Relaxed structures: NaFeF3

Films of NaFeF3 were cut with (001) or (100) faces. Each has the bulk's composition, and bare surfaces. The in-plane lattice was held at the bulk's, and all atoms relaxed.

NaFeF3 (Pnma), spin-polarized, relaxed in HSE06:
{"group": "Pnma", "cell": {"a": 5.64, "b": 8.0, "c": 5.477}, "sites": [["F", "4c", 0.0541, 0.75, 0.1133], ["F", "8d", 0.2092, 0.5615, 0.688], ["Fe", "4a", 0, 0, 0], ["Na", "4c", 0.0525, 0.25, 0.4867]]}

NaFeF3 (Pnma), spin-polarized, relaxed in PBEsol:
{"group": "Pnma", "cell": {"a": 5.667, "b": 7.794, "c": 5.425}, "sites": [["F", "4c", 0.0451, 0.75, 0.1133], ["F", "8d", 0.2026, 0.5571, 0.6947], ["Fe", "4a", 0, 0, 0], ["Na", "4c", 0.0597, 0.25, 0.4801]]}

NaFeF3 (Pnma), spin-polarized, relaxed in r2SCAN:
{"group": "Pnma", "cell": {"a": 5.623, "b": 7.914, "c": 5.407}, "sites": [["F", "4c", 0.0559, 0.75, 0.118], ["F", "8d", 0.209, 0.5632, 0.6866], ["Fe", "4a", 0, 0, 0], ["Na", "4c", 0.0575, 0.25, 0.4829]]}

The (001) surface of NaFeF3 (Pnma), 8.1 Å film, spin-polarized, relaxed in HSE06:
30
Lattice="5.6404 0 0 0 8.0008 0 0 0 20.54" pbc="T T F"
F 1.181 0.112 6.569
F 1.181 3.888 6.569
Na 0.053 2 7.146
F 3.433 2 7.118
Na 0.29 6.001 7.522
Fe 2.805 0.086 7.552
Fe 2.805 3.915 7.552
F 2.573 6.001 7.826
F 4.596 4.166 8.365
F 4.596 7.835 8.365
F 1.751 0.405 9.358
F 1.751 3.596 9.358
F 0.496 6.001 10.016
Na 2.769 6.001 10.05
Fe 0 0 10.27
Fe 0 4 10.27
Na 2.871 2 10.49
F 5.145 2 10.524
F 3.889 4.405 11.182
F 3.889 7.596 11.182
F 1.045 0.166 12.175
F 1.045 3.835 12.175
F 3.067 2 12.714
Na 5.351 2 13.018
Fe 2.835 4.086 12.988
Fe 2.835 7.915 12.988
F 2.207 6.001 13.422
Na 5.588 6.001 13.394
F 4.459 4.112 13.971
F 4.459 7.889 13.971

The (001) surface of NaFeF3 (Pnma), 8.1 Å film, spin-polarized, relaxed in PBEsol:
30
Lattice="5.6669 0 0 0 7.7943 0 0 0 20.54" pbc="T T F"
F 1.114 3.917 6.702
F 1.114 7.774 6.702
F 3.328 1.949 6.77
Na 5.631 1.949 7.189
Na 0.013 5.846 7.478
Fe 2.783 0.159 7.573
Fe 2.783 3.738 7.573
F 3.024 5.846 7.851
F 4.547 0.271 8.484
F 4.547 3.626 8.484
F 1.772 0.34 9.373
F 1.772 3.557 9.373
F 0.284 5.846 9.774
Na 2.642 5.846 10.095
Fe 0 0 10.27
Fe 0 3.897 10.27
Na 3.024 1.949 10.445
F 5.383 1.949 10.766
F 3.895 4.237 11.167
F 3.895 7.454 11.167
F 1.12 4.168 12.056
F 1.12 7.523 12.056
F 2.643 1.949 12.689
Fe 2.884 4.056 12.967
Fe 2.884 7.635 12.967
Na 5.654 1.949 13.062
Na 0.035 5.846 13.351
F 4.553 0.02 13.838
F 4.553 3.877 13.838
F 2.339 5.846 13.77

The (001) surface of NaFeF3 (Pnma), 8.1 Å film, spin-polarized, relaxed in r2SCAN:
30
Lattice="5.6232 0 0 0 7.9144 0 0 0 20.54" pbc="T T F"
F 1.13 0.059 6.64
F 1.13 3.898 6.64
F 3.337 1.979 6.849
Na 5.609 1.979 7.211
Fe 2.787 0.134 7.542
Fe 2.787 3.823 7.542
Na 0.327 5.936 7.49
F 2.679 5.936 7.888
F 4.552 0.133 8.404
F 4.552 3.824 8.404
F 1.764 0.349 9.387
F 1.764 3.608 9.387
F 0.358 5.936 9.796
Na 2.655 5.936 10.106
Fe 0 0 10.27
Fe 0 3.957 10.27
Na 2.968 1.979 10.434
F 5.266 1.979 10.744
F 3.859 4.307 11.153
F 3.859 7.565 11.153
F 1.071 4.09 12.136
F 1.071 7.781 12.136
F 2.944 1.979 12.652
Na 5.296 1.979 13.05
Fe 2.836 4.091 12.998
Fe 2.836 7.78 12.998
Na 0.014 5.936 13.329
F 2.287 5.936 13.691
F 4.493 4.016 13.9
F 4.493 7.855 13.9

The (100) surface of NaFeF3 (Pnma), 8.5 Å film, spin-polarized, relaxed in HSE06:
30
Lattice="8.0008 0 0 0 5.4762 0 0 0 20.9647" pbc="T T F"
F 4.149 4.357 6.731
F 7.852 4.357 6.731
F 6.001 2.118 7.41
Na 2 5.261 7.421
Fe 4.069 2.75 7.738
Fe 7.932 2.75 7.738
Na 6.001 5.377 7.657
F 2 3.123 8.005
F 0.36 1.007 8.58
F 3.641 1.007 8.58
F 4.388 3.756 9.548
F 7.614 3.756 9.548
F 6.001 0.514 10.178
Na 2 2.769 10.221
Fe 0 0 10.482
Fe 4 0 10.482
Na 6.001 2.707 10.744
F 2 4.962 10.787
F 0.387 1.72 11.417
F 3.613 1.72 11.417
F 4.36 4.47 12.385
F 7.641 4.47 12.385
F 6.001 2.353 12.96
Fe 0.069 2.726 13.227
Fe 3.932 2.726 13.227
Na 2 0.099 13.308
Na 6.001 0.215 13.544
F 2 3.358 13.555
F 0.149 1.119 14.234
F 3.851 1.119 14.234

The (100) surface of NaFeF3 (Pnma), 8.5 Å film, spin-polarized, relaxed in PBEsol:
30
Lattice="7.7943 0 0 0 5.4249 0 0 0 20.9647" pbc="T T F"
F 4.044 4.283 6.701
F 7.648 4.283 6.701
F 5.846 1.999 7.289
Na 1.949 5.213 7.375
Fe 3.996 2.697 7.702
Fe 7.695 2.697 7.702
Na 5.846 5.251 7.737
F 1.949 3.065 7.972
F 0.304 0.98 8.616
F 3.593 0.98 8.616
F 4.244 3.696 9.497
F 7.447 3.696 9.497
Na 1.949 2.668 10.16
F 5.846 0.509 10.285
Fe 0 0 10.482
Fe 3.897 0 10.482
F 1.949 4.916 10.68
Na 5.846 2.757 10.805
F 0.347 1.729 11.468
F 3.55 1.729 11.468
F 4.201 4.445 12.349
F 7.49 4.445 12.349
F 5.846 2.36 12.993
Na 1.949 0.174 13.228
Fe 0.099 2.728 13.263
Fe 3.798 2.728 13.263
Na 5.846 0.212 13.59
F 1.949 3.425 13.676
F 0.147 1.142 14.263
F 3.751 1.142 14.263

The (100) surface of NaFeF3 (Pnma), 8.5 Å film, spin-polarized, relaxed in r2SCAN:
30
Lattice="7.9144 0 0 0 5.4071 0 0 0 20.9647" pbc="T T F"
F 4.117 4.333 6.752
F 7.754 4.333 6.752
F 5.936 2.072 7.34
Na 1.979 5.239 7.402
Fe 4.035 2.717 7.712
Fe 7.836 2.717 7.712
Na 5.936 5.302 7.772
F 1.979 3.124 8.015
F 0.357 1.007 8.599
F 3.6 1.007 8.599
F 4.307 3.704 9.545
F 7.565 3.704 9.545
F 5.936 0.544 10.108
Na 1.979 2.699 10.191
Fe 0 0 10.482
Fe 3.957 0 10.482
Na 5.936 2.708 10.774
F 1.979 4.863 10.856
F 0.349 1.704 11.419
F 3.608 1.704 11.419
F 4.314 4.4 12.365
F 7.557 4.4 12.365
F 5.936 2.283 12.95
Na 1.979 0.106 13.193
Fe 0.078 2.69 13.253
Fe 3.879 2.69 13.253
Na 5.936 0.168 13.563
F 1.979 3.335 13.625
F 0.16 1.074 14.213
F 3.797 1.074 14.213
